Relaxed structures: Ta2CS

Films of Ta2CS with (11-20) faces were cut to different thicknesses. Each has the bulk's composition, and bare surfaces. Indices refer to the conventional cell of the ordered crystal (R-3m). The in-plane lattice was held at the bulk's, and all atoms relaxed.

The (11-20) surface of Ta2CS (R-3m), 4.9 Å film, relaxed in PBEsol:
12
Lattice="6.2379 0.0007 0 -1.6763 5.3432 0 0 0 16.2336" pbc="T T F"
S -0.838 2.672 6.347
C 3.119 0 6.556
Ta 1.536 1.345 6.716
Ta 3.025 3.998 6.716
S 0 0 8.117
Ta 4.068 1.281 8.117
C 2.281 2.672 8.117
Ta 0.494 4.063 8.117
Ta 1.536 1.345 9.517
Ta 3.025 3.998 9.517
C 3.119 0 9.678
S -0.838 2.672 9.886

The (11-20) surface of Ta2CS (R-3m), 8.1 Å film, relaxed in PBEsol:
20
Lattice="6.2379 0.0007 0 -1.6763 5.3432 0 0 0 19.4672" pbc="T T F"
S -0.838 2.672 6.387
C 3.119 0 6.508
Ta 1.553 1.368 6.699
Ta 3.009 3.975 6.699
S 0 0 8.085
Ta 3.993 1.252 8.091
Ta 0.568 4.092 8.091
C 2.281 2.672 8.176
C 3.119 0 9.734
Ta 1.551 1.409 9.734
S -0.838 2.672 9.734
Ta 3.011 3.935 9.734
C 2.281 2.672 11.291
S 0 0 11.382
Ta 3.993 1.252 11.376
Ta 0.568 4.092 11.376
Ta 1.553 1.368 12.768
Ta 3.009 3.975 12.768
C 3.119 0 12.959
S -0.838 2.672 13.08

The (11-20) surface of Ta2CS (R-3m), 11.3 Å film, relaxed in PBEsol:
28
Lattice="6.2379 0.0007 0 -1.6763 5.3432 0 0 0 22.7008" pbc="T T F"
S -0.838 2.672 6.385
C 3.119 0 6.526
Ta 1.557 1.378 6.705
Ta 3.005 3.966 6.705
S 0 0 8.117
Ta 4.011 1.252 8.093
Ta 0.55 4.092 8.093
C 2.281 2.672 8.167
C 3.119 0 9.711
Ta 1.52 1.422 9.702
Ta 3.041 3.922 9.702
S -0.838 2.672 9.798
S 0 0 11.35
Ta 3.879 1.229 11.35
C 2.281 2.672 11.35
Ta 0.683 4.115 11.35
S -0.838 2.672 12.902
C 3.119 0 12.989
Ta 1.52 1.422 12.998
Ta 3.041 3.922 12.998
C 2.281 2.672 14.534
S 0 0 14.584
Ta 4.011 1.252 14.608
Ta 0.55 4.092 14.608
Ta 1.557 1.378 15.996
Ta 3.005 3.966 15.996
C 3.119 0 16.174
S -0.838 2.672 16.316

The (11-20) surface of Ta2CS (R-3m), 14.6 Å film, relaxed in PBEsol:
36
Lattice="6.2379 0.0007 0 -1.6763 5.3432 0 0 0 25.9343" pbc="T T F"
S -0.838 2.672 6.388
C 3.119 0 6.517
Ta 1.562 1.379 6.697
Ta 2.999 3.965 6.697
S 0 0 8.093
Ta 4.007 1.249 8.095
Ta 0.554 4.095 8.095
C 2.281 2.672 8.168
C 3.119 0 9.713
Ta 1.521 1.423 9.699
Ta 3.041 3.921 9.699
S -0.838 2.672 9.8
Ta 3.883 1.225 11.344
C 2.281 2.672 11.319
Ta 0.678 4.118 11.344
S 0 0 11.381
C 3.119 0 12.967
Ta 1.502 1.462 12.967
S -0.838 2.672 12.967
Ta 3.06 3.882 12.967
S 0 0 14.553
Ta 3.883 1.225 14.591
C 2.281 2.672 14.616
Ta 0.678 4.118 14.591
S -0.838 2.672 16.134
C 3.119 0 16.221
Ta 1.521 1.423 16.235
Ta 3.041 3.921 16.235
S 0 0 17.841
Ta 4.007 1.249 17.839
C 2.281 2.672 17.767
Ta 0.554 4.095 17.839
Ta 1.562 1.379 19.237
Ta 2.999 3.965 19.237
C 3.119 0 19.417
S -0.838 2.672 19.547
